Relaxed structures: Ta3W5

One point defect at a time was put into Ta3W5: W-on-Ta antisite; W vacancy (next to 6 Ta and 2 W); N interstitial. The perfect cell has 32 atoms. Its lattice was held, and the atoms relaxed.

A neutral W-on-Ta antisite in Ta3W5 (Im-3m), 32-atom cell, relaxed in r2SCAN:
{"group": "I4/mmm", "cell": {"a": 9.076, "c": 12.836}, "sites": [["Ta", "2a", 0, 0, 0], ["Ta", "4d", 0, 0.5, 0.25], ["Ta", "8f", 0.25, 0.25, 0.25], ["Ta", "8h", 0.25, 0.25, 0], ["W", "2b", 0, 0, 0.5], ["W", "4c", 0, 0.5, 0], ["W", "4e", 0, 0, 0.2501], ["W", "16n", 0, 0.2482, 0.376], ["W", "16n", 0, 0.2505, 0.1252]]}

A neutral W-on-Ta antisite in Ta3W5 (Im-3m), 32-atom cell, relaxed in PBEsol:
{"group": "I4/mmm", "cell": {"a": 9.03, "c": 12.77}, "sites": [["Ta", "2a", 0, 0, 0], ["Ta", "4d", 0, 0.5, 0.25], ["Ta", "8f", 0.25, 0.25, 0.25], ["Ta", "8h", 0.25, 0.25, 0.5], ["W", "2b", 0, 0, 0.5], ["W", "4c", 0, 0.5, 0], ["W", "4e", 0, 0, 0.2501], ["W", "16n", 0, 0.2483, 0.3759], ["W", "16n", 0, 0.2504, 0.1252]]}

A neutral W vacancy (next to 6 Ta and 2 W) in Ta3W5 (Im-3m), 32-atom cell, relaxed in r2SCAN:
{"group": "R-3m", "cell": {"a": 9.076, "c": 22.232}, "sites": [["Ta", "18h", 0.0014, 0.5007, 0.3755], ["Ta", "18h", 0.0091, 0.5046, 0.1257], ["W", "3a", 0, 0, 0], ["W", "6c", 0, 0, 0.126], ["W", "6c", 0, 0, 0.2497], ["W", "6c", 0, 0, 0.3762], ["W", "9d", 0, 0.5, 0.5], ["W", "9e", 0, 0.5, 0], ["W", "18h", 0.0011, 0.5006, 0.7493]]}

A neutral W vacancy (next to 6 Ta and 2 W) in Ta3W5 (Im-3m), 32-atom cell, relaxed in PBEsol:
{"group": "R-3m", "cell": {"a": 9.03, "c": 22.118}, "sites": [["Ta", "18h", 0.0013, 0.5007, 0.8755], ["Ta", "18h", 0.0088, 0.5044, 0.6257], ["W", "3b", 0, 0, 0.5], ["W", "6c", 0, 0, 0.1239], ["W", "6c", 0, 0, 0.2503], ["W", "6c", 0, 0, 0.3741], ["W", "9d", 0, 0.5, 0.5], ["W", "9e", 0, 0.5, 0], ["W", "18h", 0.0011, 0.5006, 0.2493]]}

A neutral N interstitial in Ta3W5 (Im-3m), 32-atom cell, relaxed in r2SCAN:
{"group": "Imm2", "cell": {"a": 9.076, "b": 12.836, "c": 9.076}, "sites": [["N", "2b", 0, 0.5, 0.7513], ["Ta", "2a", 0, 0, 0.006], ["Ta", "2b", 0, 0.5, 0.0008], ["Ta", "4c", 0.2462, 0.5, 0.7537], ["Ta", "4c", 0.2483, 0.5, 0.2539], ["Ta", "4d", 0, 0.2471, 0.5004], ["Ta", "8e", 0.2457, 0.2531, 0.2539], ["W", "2a", 0, 0, 0.5017], ["W", "2b", 0, 0.5, 0.5051], ["W", "4d", 0, 0.1217, 0.7534], ["W", "4d", 0, 0.1242, 0.2537], ["W", "4d", 0, 0.2468, 0.0076], ["W", "4d", 0, 0.3513, 0.7562], ["W", "4d", 0, 0.3761, 0.2536], ["W", "8e", 0.2491, 0.3746, 0.5047], ["W", "8e", 0.2493, 0.3746, 0.0027]]}

A neutral N interstitial in Ta3W5 (Im-3m), 32-atom cell, relaxed in PBEsol:
{"group": "Imm2", "cell": {"a": 9.03, "b": 12.77, "c": 9.03}, "sites": [["N", "2b", 0, 0.5, 0.7509], ["Ta", "2a", 0, 0, 0.0061], ["Ta", "2b", 0, 0.5, 0.0002], ["Ta", "4c", 0.2458, 0.5, 0.7536], ["Ta", "4c", 0.2481, 0.5, 0.2539], ["Ta", "4d", 0, 0.2469, 0.5003], ["Ta", "8e", 0.2455, 0.2532, 0.2539], ["W", "2a", 0, 0, 0.5016], ["W", "2b", 0, 0.5, 0.5057], ["W", "4d", 0, 0.1215, 0.7534], ["W", "4d", 0, 0.1241, 0.2538], ["W", "4d", 0, 0.2466, 0.0079], ["W", "4d", 0, 0.3508, 0.7562], ["W", "4d", 0, 0.3761, 0.2536], ["W", "8e", 0.2491, 0.3745, 0.5047], ["W", "8e", 0.2493, 0.3746, 0.0028]]}
